C6H9GaF3NO (P21/c)

This crystal was built from C6H9BF3NO (P21/c) by replacing B by Ga.

We optimised the atoms and lattice with plane-wave r2SCAN+D3(BJ) in our DFT code, keeping the symmetry. For comparison we relaxed it with the hybrid HSE06+D3(BJ) (our DFT code).

Computing times, on virtual CPUs of a shared AMD EPYC server
Method | k-points | One run
r2SCAN+D3(BJ) (our DFT code) | 3×3×2 | 2.1 min on 2 CPUs
r2SCAN+D4 (VASP) | 3×3×2 | not given
RS-DDH (VASP) | 2×2×1 | not given
HSE06+D3(BJ) (our DFT code) | 2×2×2 | 84 s on 4 CPUs
One run is the wall time to compute the 84-atom cell from scratch, at fixed geometry with those k-points, plus any analysis of its bands, orbitals and charges, which differs between methods. One run of RS-DDH (VASP) leaves out the run for its permittivity. Semilocal runs correct the energies, forces and stresses of HSE06+D3(BJ) (our DFT code) for a coarse k-mesh, and a single run's time leaves them out.

The formation energy's elemental references include diamond-cubic C. HSE06+D3(BJ) (our DFT code): In tests on layered crystals, this functional made a layer's own lattice about 1% too small, and put the layers about 3% too close. The HSE06+D3(BJ) k-mesh is coarse, which can put its gap about 0.05 eV off.

data_C6H9GaF3NO
_symmetry_space_group_name_H-M 'P21/c'
_symmetry_Int_Tables_number 14
_cell_length_a 7.709
_cell_length_b 7.549
_cell_length_c 13.787
_cell_angle_alpha 90
_cell_angle_beta 91.45
_cell_angle_gamma 90
loop_
_atom_site_label
_atom_site_fract_x
_atom_site_fract_y
_atom_site_fract_z
H1 0.4026 0.3305 0.3384
H2 0.5892 0.3377 0.1674
H3 0.8079 0.1965 0.061
H4 0.0838 0.3775 0.0057
H5 0.147 0.0921 0.3829
H6 0.0896 0.3041 0.4245
H7 0.3083 0.3782 0.113
H8 0.1574 0.5637 0.2214
H9 0.0853 0.371 0.2168
Ga1 0.2304 0.9435 0.1555
C1 0.3765 0.8271 0.061
C2 0.452 0.2952 0.4101
C3 0.5592 0.2964 0.094
C4 0.3365 0.2171 0.473
C5 0.6773 0.2208 0.0333
C6 0.1527 0.1801 0.4457
N1 0.3948 0.3252 0.0628
O1 0.1852 0.4434 0.2018
F1 0.1233 0.7921 0.2382
F2 0.3614 0.0702 0.2391
F3 0.0578 0.0829 0.1133

Property | r2SCAN+D3(BJ) | HSE06+D3(BJ)
Band gap (eV) | 3.92 | 4.83
Formation energy (eV/atom) | −0.739 | −0.710
Volume per atom (Å³) | 9.55 | 9.95
Bulk modulus (GPa) | 15 | n/a

In r2SCAN+D3(BJ) the gap is indirect; the valence edge is mainly C p; the conduction edge is mainly C p and N p. The hybrid RS-DDH in the program VASP disagrees on the band gap, giving 6.50 eV.

At 0 K, rVV10 in our DFT code finds no imaginary vibration at the zone centre.